Computed properties of PbMgSe2 (P63mc)

This crystal was built from PbHgSe2 (P63mc; itself made from InSe by substitution) by replacing Hg by Mg.

rVV10: plane-wave DFT (our DFT code), gave the structure
HSE06@PBE: hybrid DFT (GPAW), at the rVV10 geometry
GLLB-SC: DFT with a model potential (GPAW), at the rVV10 geometry

Computing times, on virtual CPUs of a shared Intel Xeon (Granite Rapids) server
Method | k-points | One run
rVV10 (our DFT code) | 6×6×2 | not given
GLLB-SC (GPAW) | 6×6×2 | 60 s on 2 CPUs
HSE06@PBE (GPAW) | 4×4×1 | 69 s on 2 CPUs
One run is the wall time to compute the 8-atom cell from scratch, at fixed geometry with those k-points, plus any analysis of its bands, orbitals and charges, which differs between methods.

An atom moved by 0.8 Å as the cell relaxed, so its bonds may not be those that it was built with. The HSE06@PBE k-mesh misses a band edge, which was reached by a step of 0.12 eV along the rVV10 bands. Spin-orbit coupling is left out of the properties listed below, though the crystal holds Pb. In rVV10, the valence edge lies off the points of symmetry and was only roughly located, which at times puts the hole mass 10% or more off. The geometry comes from the rVV10 functional, which tends to make lattice constants too large, by up to about 3%.

Property | Method and value
Band gap (eV) | rVV10 gives 1.30, HSE06@PBE gives 1.97, GLLB-SC gives 2.81
Formation energy (eV/atom) | rVV10 gives −0.815
Volume per atom (Å³) | rVV10 gives 29.93
Harmonic-mean electron mass (m_e) | rVV10 gives 0.337
Harmonic-mean hole mass (m_e) | rVV10 gives 0.90
Highest TO phonon at Γ (cm⁻¹) | rVV10 gives 307

In rVV10 the gap is indirect; the valence edge is mainly Se p.

At 0 K, rVV10 finds no imaginary vibration at the zone centre.

{"space_group": "P63mc (No. 186)", "abc_angstrom": [4.216, 4.216, 15.558], "angles": [90, 90, 120], "sites": [["Se", "2b", 0.6667, 0.3333, 0.0737], ["Se", "2b", 0.6667, 0.3333, 0.3448], ["Mg", "2b", 0.3333, 0.6667, 0.4055], ["Pb", "2b", 0.3333, 0.6667, 0.176]]}

Mg has 4 Se at 2.61 to 2.62 Å; Pb has 3 Se at 2.91 Å.